Computed properties of La2Zr2Se7 (Fd-3m)

La2Zr2Se7 was modelled from La2Zr2O7 (Fd-3m) by replacing O by Se.

How was it computed?
VASP relaxed the cell in HSE06, with PBE PAW potentials (Se, Zr_sv, La), a 520 eV cutoff, Gaussian smearing of 0.02 eV, 25% exact exchange screened at 0.2 1/Å, and energies, forces and stresses corrected to twice the k-points along each axis by r2SCAN's change. A copy was also relaxed with r2SCAN (VASP) and the machine-learned potential SevenNet-l3i5.

Computing times, on virtual CPUs of a shared Intel Xeon server
Method | k-points | One run
HSE06 (VASP) | 2×2×2 | 22 min on 16 CPUs
r2SCAN (VASP) | 3×3×3 | 7.6 min on 8 CPUs
mBJ (VASP) | 3×3×3 | 15 min on 4 CPUs
M05 (VASP) | 2×2×2 | 27 min on 16 CPUs
SevenNet-l3i5 | n/a | 1.3 s on 1 CPU
One run is the wall time to compute the 22-atom cell from scratch, at fixed geometry with those k-points, plus any analysis of its bands, orbitals and charges, which differs between methods. Semilocal runs correct the energies, forces and stresses of HSE06 (VASP) for a coarse k-mesh, and a single run's time leaves them out.

The HSE06 k-mesh is coarse, which can put its gap about 0.05 eV off.

Where are the atoms?
{"space_group": "Fd-3m (No. 227, origin choice 1)", "abc_angstrom": [13.559, 13.559, 13.559], "angles": [90, 90, 90], "sites": [["Se", "8a", 0, 0, 0], ["Se", "48f", 0, 0, 0.2887], ["Zr", "16d", 0.125, 0.125, 0.625], ["La", "16c", 0.125, 0.125, 0.125]]}

What does the calculation predict?
Property | Method and value
Band gap (eV) | HSE06 gives 1.70, r2SCAN gives 1.30
Formation energy (eV/atom) | HSE06 gives −1.778, r2SCAN gives −1.821, SevenNet-l3i5 gives −1.574
Volume per atom (Å³) | HSE06 gives 28.33, r2SCAN gives 28.61, SevenNet-l3i5 gives 28.95
Bulk modulus (GPa) | SevenNet-l3i5 gives 67
Harmonic-mean electron mass (m_e) | r2SCAN gives 0.308

In HSE06 the gap is direct; the valence edge is mainly Se p; the conduction edge is mainly Zr d. M05 typically makes a semiconductor's gap 0.8 eV too wide. The hybrid M05 in the program VASP disagrees on the band gap, giving 2.56 eV. PBEsol in the program VASP disagrees on the band gap, giving 0.82 eV.

What is known of its stability?
At 0 K, SevenNet-l3i5 finds no imaginary vibration at the zone centre.